Crystal record: CdZrF6 (Cmme)

CdZrF6 was modelled from PbZrF6 (Cmme) by replacing Pb by Cd.

We optimised the atoms and lattice with plane-wave r2SCAN in VASP, keeping the symmetry. We then ran the hybrid HSE06 (VASP) on the result. For comparison we relaxed it with PBEsol (VASP).

Computing times, on virtual CPUs of a shared Intel Xeon server
Method | k-points | One run
r2SCAN (VASP) | 5×5×5 | 4.7 min on 4 CPUs
PBEsol (VASP) | 5×5×5 | 3.7 min on 2 CPUs
mBJ (VASP) | 5×5×5 | 5.4 min on 2 CPUs
HSE06 (VASP) | 3×3×3 | 7.4 min on 16 CPUs
HSE06+BSE (VASP) | 3×3×4 | 8.5 min on 16 CPUs
One run is the wall time to compute the 16-atom cell from scratch, at fixed geometry with those k-points, plus any analysis of its bands, orbitals and charges, which differs between methods. The time of a method with +BSE in its name includes its semilocal bands and screening, but not the run whose gap it borrows.

A machine-learned potential finds that this structure, once disturbed, distorts and gains at least 21 meV per atom. Optical values are for the mean permittivity over polarisations, from direct transitions, broadened by 0.1 eV or more, and lack excitons, local fields and phonons. They have a k-mesh of their own (8×8×8), which can leave them a few per cent off. For HSE06 they come from the transitions of r2SCAN, all moved by the difference between the direct gaps, which can jump by a few tenths of an eV where that gap changes its k-point or its bands. The onset of absorption is not the band gap. In tests on known crystals, it was typically 23% too low in PBEsol and 8% too low in r2SCAN, but 9% too high with the hybrid HSE06. In tests on transparent crystals, the index at 589 nm was typically 11% too high in PBEsol and 6% too high in r2SCAN, and 3 or 4% off with the hybrid HSE06.

data_CdZrF6
_symmetry_space_group_name_H-M 'Cmme'
_symmetry_Int_Tables_number 67
_cell_length_a 7.533
_cell_length_b 10.439
_cell_length_c 5.122
_cell_angle_alpha 90
_cell_angle_beta 90
_cell_angle_gamma 90
loop_
_atom_site_label
_atom_site_fract_x
_atom_site_fract_y
_atom_site_fract_z
F1 0 0.5876 0.1611
F2 0.1795 0.1284 0.2737
Zr1 0.25 0 0
Cd1 0 0.25 0.5332

Zr has 8 F at 2.01 to 2.25 Å.

Band gap (eV): r2SCAN gives 5.80, HSE06 gives 7.31, PBEsol gives 4.92
Formation energy (eV/atom): r2SCAN gives −3.462, PBEsol gives −3.144
Volume per atom (Å³): r2SCAN gives 12.59, PBEsol gives 12.52
Onset of strong absorption (10 per μm), in eV: r2SCAN gives 6.75, HSE06 gives 8.21, PBEsol gives 5.88
Reflectance at 589 nm (%): r2SCAN gives 5.6, HSE06 gives 4.7, PBEsol gives 6.8
Refractive index at 589 nm: r2SCAN gives 1.62, HSE06 gives 1.56, PBEsol gives 1.71

In r2SCAN the gap is indirect; the valence edge is mainly F p. Excitons were added by the Bethe-Salpeter equation (HSE06+BSE, in VASP), on PBEsol bands moved rigidly to the gap of HSE06. In tests, such excitons' binding energies lay up to 35% above those of published calculations. The ions are held still. In a polar crystal their screening weakens the real binding, at times severalfold if it is well under 1 eV. The equation's k-mesh and limited bands can put its refractive index 5% off, or 10% near the absorption edge. HSE06's gap is often 1 to 3 eV too narrow in a wide-gap crystal, and about 1 eV in a thin film, which puts the excitons too low by as much, and an index up to 15% too high. In HSE06+BSE, the lowest direct exciton's binding energy is 1.07 eV and the mean refractive index at 589 nm is 1.68. The binding energy counts from the smallest direct gap, and that exciton is dark or weak.

At 0 K, the machine-learned potential SevenNet-0+D3(BJ) finds it unstable, with imaginary vibration at the zone centre (down to 42i cm⁻¹).